Relaxed structures: BeO

In BeO, one O atom in 16 was replaced by P, As or Se. All runs used one cell of 32 atoms, in which the atoms and the lattice relaxed.

P substituting for O in BeO (P42/mnm), 1 in 16, spin-polarized, relaxed in HSE06:
{"group": "Imm2", "cell": {"a": 6.508, "b": 10.988, "c": 6.759}, "sites": [["Be", "4c", 0.1781, 0, 0], ["Be", "4c", 0.182, 0.5, 0.0433], ["Be", "4d", 0, 0.1224, 0.6796], ["Be", "4d", 0, 0.1231, 0.3283], ["Be", "4d", 0, 0.349, 0.6447], ["Be", "4d", 0, 0.3701, 0.3246], ["Be", "8e", 0.1701, 0.2524, 0.995], ["O", "2a", 0, 0, 0.1883], ["O", "2a", 0, 0, 0.8153], ["O", "2b", 0, 0.5, 0.2131], ["O", "4d", 0, 0.243, 0.8094], ["O", "4d", 0, 0.2477, 0.185], ["O", "8e", 0.1865, 0.1245, 0.5099], ["O", "8e", 0.1922, 0.3677, 0.485], ["P", "2b", 0, 0.5, 0.7938]]}

P substituting for O in BeO (P42/mnm), 1 in 16, spin-polarized, relaxed in PBEsol:
{"group": "Imm2", "cell": {"a": 6.519, "b": 11.024, "c": 6.771}, "sites": [["Be", "4c", 0.1788, 0, 0.001], ["Be", "4c", 0.1816, 0.5, 0.0428], ["Be", "4d", 0, 0.1221, 0.68], ["Be", "4d", 0, 0.1232, 0.328], ["Be", "4d", 0, 0.3489, 0.6449], ["Be", "4d", 0, 0.3701, 0.3244], ["Be", "8e", 0.1701, 0.2526, 0.995], ["O", "2a", 0, 0, 0.1885], ["O", "2a", 0, 0, 0.8155], ["O", "2b", 0, 0.5, 0.2135], ["O", "4d", 0, 0.243, 0.8095], ["O", "4d", 0, 0.2477, 0.1851], ["O", "8e", 0.1866, 0.1245, 0.5096], ["O", "8e", 0.1925, 0.3677, 0.4849], ["P", "2b", 0, 0.5, 0.7935]]}

P substituting for O in BeO (P42/mnm), 1 in 16, spin-polarized, relaxed in r2SCAN:
{"group": "Imm2", "cell": {"a": 6.52, "b": 11.013, "c": 6.771}, "sites": [["Be", "4c", 0.1781, 0, 0.9999], ["Be", "4c", 0.1816, 0.5, 0.043], ["Be", "4d", 0, 0.1224, 0.6797], ["Be", "4d", 0, 0.1232, 0.3281], ["Be", "4d", 0, 0.3492, 0.6452], ["Be", "4d", 0, 0.3701, 0.3246], ["Be", "8e", 0.1702, 0.2523, 0.995], ["O", "2a", 0, 0, 0.1884], ["O", "2a", 0, 0, 0.8151], ["O", "2b", 0, 0.5, 0.2134], ["O", "4d", 0, 0.243, 0.8092], ["O", "4d", 0, 0.2477, 0.1851], ["O", "8e", 0.1867, 0.1245, 0.51], ["O", "8e", 0.1923, 0.3677, 0.4849], ["P", "2b", 0, 0.5, 0.794]]}

As substituting for O in BeO (P42/mnm), 1 in 16, spin-polarized, relaxed in HSE06:
{"group": "Imm2", "cell": {"a": 6.522, "b": 11.03, "c": 6.792}, "sites": [["As", "2b", 0, 0.5, 0.7926], ["Be", "4c", 0.1786, 0, 0.9999], ["Be", "4c", 0.1841, 0.5, 0.0483], ["Be", "4d", 0, 0.1221, 0.6806], ["Be", "4d", 0, 0.1229, 0.3286], ["Be", "4d", 0, 0.3453, 0.641], ["Be", "4d", 0, 0.3695, 0.3239], ["Be", "8e", 0.1698, 0.2527, 0.9944], ["O", "2a", 0, 0, 0.1883], ["O", "2a", 0, 0, 0.8161], ["O", "2b", 0, 0.5, 0.2155], ["O", "4d", 0, 0.2422, 0.8093], ["O", "4d", 0, 0.2474, 0.1844], ["O", "8e", 0.1858, 0.1245, 0.5117], ["O", "8e", 0.1924, 0.3666, 0.4828]]}

As substituting for O in BeO (P42/mnm), 1 in 16, spin-polarized, relaxed in PBEsol:
{"group": "Imm2", "cell": {"a": 6.531, "b": 11.065, "c": 6.803}, "sites": [["As", "2b", 0, 0.5, 0.7922], ["Be", "4c", 0.1794, 0, 0.0009], ["Be", "4c", 0.1838, 0.5, 0.0478], ["Be", "4d", 0, 0.1219, 0.6811], ["Be", "4d", 0, 0.123, 0.3284], ["Be", "4d", 0, 0.3452, 0.6412], ["Be", "4d", 0, 0.3695, 0.3236], ["Be", "8e", 0.1698, 0.2529, 0.9944], ["O", "2a", 0, 0, 0.1884], ["O", "2a", 0, 0, 0.8162], ["O", "2b", 0, 0.5, 0.2158], ["O", "4d", 0, 0.2422, 0.8094], ["O", "4d", 0, 0.2473, 0.1845], ["O", "8e", 0.186, 0.1246, 0.5113], ["O", "8e", 0.1927, 0.3666, 0.4827]]}

As substituting for O in BeO (P42/mnm), 1 in 16, spin-polarized, relaxed in r2SCAN:
{"group": "Imm2", "cell": {"a": 6.534, "b": 11.055, "c": 6.804}, "sites": [["As", "2b", 0, 0.5, 0.2071], ["Be", "4c", 0.1787, 0, 0.0003], ["Be", "4c", 0.1838, 0.5, 0.9522], ["Be", "4d", 0, 0.1221, 0.3194], ["Be", "4d", 0, 0.123, 0.6715], ["Be", "4d", 0, 0.3457, 0.3585], ["Be", "4d", 0, 0.3695, 0.6762], ["Be", "8e", 0.1699, 0.2526, 0.0056], ["O", "2a", 0, 0, 0.1842], ["O", "2a", 0, 0, 0.8116], ["O", "2b", 0, 0.5, 0.7843], ["O", "4d", 0, 0.2421, 0.1909], ["O", "4d", 0, 0.2474, 0.8155], ["O", "8e", 0.186, 0.1246, 0.4883], ["O", "8e", 0.1925, 0.3666, 0.5172]]}

Se substituting for O in BeO (P42/mnm), 1 in 16, relaxed in HSE06:
{"group": "Imm2", "cell": {"a": 6.572, "b": 10.985, "c": 6.748}, "sites": [["Be", "4c", 0.1778, 0, 0.0023], ["Be", "4c", 0.1926, 0.5, 0.0376], ["Be", "4d", 0, 0.1232, 0.6828], ["Be", "4d", 0, 0.1237, 0.3305], ["Be", "4d", 0, 0.3468, 0.6396], ["Be", "4d", 0, 0.3713, 0.3199], ["Be", "8e", 0.1709, 0.2521, 0.9961], ["O", "2a", 0, 0, 0.1904], ["O", "2a", 0, 0, 0.8183], ["O", "2b", 0, 0.5, 0.2047], ["O", "4d", 0, 0.245, 0.8112], ["O", "4d", 0, 0.2471, 0.1845], ["O", "8e", 0.1832, 0.1263, 0.5141], ["O", "8e", 0.1909, 0.3679, 0.4831], ["Se", "2b", 0, 0.5, 0.7967]]}

Se substituting for O in BeO (P42/mnm), 1 in 16, relaxed in PBEsol:
{"group": "Imm2", "cell": {"a": 6.582, "b": 11.019, "c": 6.761}, "sites": [["Be", "4c", 0.1783, 0, 0.0029], ["Be", "4c", 0.1924, 0.5, 0.0377], ["Be", "4d", 0, 0.1231, 0.6832], ["Be", "4d", 0, 0.1237, 0.3305], ["Be", "4d", 0, 0.3466, 0.6396], ["Be", "4d", 0, 0.3712, 0.3196], ["Be", "8e", 0.1709, 0.2522, 0.9961], ["O", "2a", 0, 0, 0.1905], ["O", "2a", 0, 0, 0.8184], ["O", "2b", 0, 0.5, 0.2047], ["O", "4d", 0, 0.2451, 0.8114], ["O", "4d", 0, 0.2469, 0.1846], ["O", "8e", 0.1833, 0.1264, 0.514], ["O", "8e", 0.1912, 0.368, 0.4827], ["Se", "2b", 0, 0.5, 0.7961]]}

Se substituting for O in BeO (P42/mnm), 1 in 16, relaxed in r2SCAN:
{"group": "Imm2", "cell": {"a": 6.583, "b": 11.01, "c": 6.761}, "sites": [["Be", "4c", 0.1778, 0, 0.9981], ["Be", "4c", 0.1924, 0.5, 0.9625], ["Be", "4d", 0, 0.1233, 0.3173], ["Be", "4d", 0, 0.1237, 0.6696], ["Be", "4d", 0, 0.3471, 0.36], ["Be", "4d", 0, 0.3712, 0.6801], ["Be", "8e", 0.171, 0.252, 0.0039], ["O", "2a", 0, 0, 0.182], ["O", "2a", 0, 0, 0.8096], ["O", "2b", 0, 0.5, 0.7949], ["O", "4d", 0, 0.245, 0.189], ["O", "4d", 0, 0.2471, 0.8154], ["O", "8e", 0.1834, 0.1263, 0.4857], ["O", "8e", 0.1911, 0.3679, 0.517], ["Se", "2b", 0, 0.5, 0.2032]]}
